Relaxed structures: NiPd

A uniaxial stress strained NiPd along [1-100]. Positive strain is tensile. Indices refer to the conventional cell of the ordered crystal (P-3m1). The atoms and the rest of the lattice relaxed, so that the only stress is the imposed one.

NiPd (P-3m1), -0.75% uniaxial strain along [1-100], spin-polarized, relaxed in PBE (VASP):
{"group": "C2/m", "cell": {"a": 4.63, "b": 2.703, "c": 8.538, "beta": 90.01}, "sites": [["Ni", "4i", 0.1679, 0.5, 0.8901], ["Pd", "4i", 0.1685, 0.5, 0.3599]]}

NiPd (P-3m1), -1.5% uniaxial strain along [1-100], spin-polarized, relaxed in PBE (VASP):
{"group": "C2/m", "cell": {"a": 4.595, "b": 2.713, "c": 8.55, "beta": 90.02}, "sites": [["Ni", "4i", 0.1693, 0.5, 0.8901], ["Pd", "4i", 0.1705, 0.5, 0.3599]]}

NiPd (P-3m1), -2.25% uniaxial strain along [1-100], spin-polarized, relaxed in PBE (VASP):
{"group": "C2/m", "cell": {"a": 4.56, "b": 2.726, "c": 8.56, "beta": 90.02}, "sites": [["Ni", "4i", 0.1709, 0.5, 0.8901], ["Pd", "4i", 0.1727, 0.5, 0.3599]]}

NiPd (P-3m1), -2.25% uniaxial strain along [1-100], other dimensions held, spin-polarized, relaxed in PBE (VASP):
{"group": "C2/m", "cell": {"a": 4.56, "b": 2.693, "c": 8.521, "beta": 90.0}, "sites": [["Ni", "4i", 0.1694, 0.5, 0.6101], ["Pd", "4i", 0.1704, 0.5, 0.1399]]}
